Relaxed structures: Ge3SSeTe

In Ge3SSeTe, every Ge atom was replaced by Cd, Sn or Pb. Each began in the structure of Ge3SSeTe, and the atoms and the lattice relaxed within its symmetry.

Sn3SSeTe (Cm), held on the lattice of Ge3SSeTe, relaxed in PBE (VASP):
{"group": "Cm", "cell": {"a": 17.678, "b": 4.011, "c": 4.277, "beta": 98.61}, "sites": [["S", "2a", 0.4908, 0, 0.3587], ["Se", "2a", 0.1691, 0, 0.2434], ["Sn", "2a", 0.006, 0, 0.9484], ["Sn", "2a", 0.15, 0.5, 0.6852], ["Sn", "2a", 0.3357, 0, 0.3108], ["Te", "2a", 0.3275, 0.5, 0.8066]]}
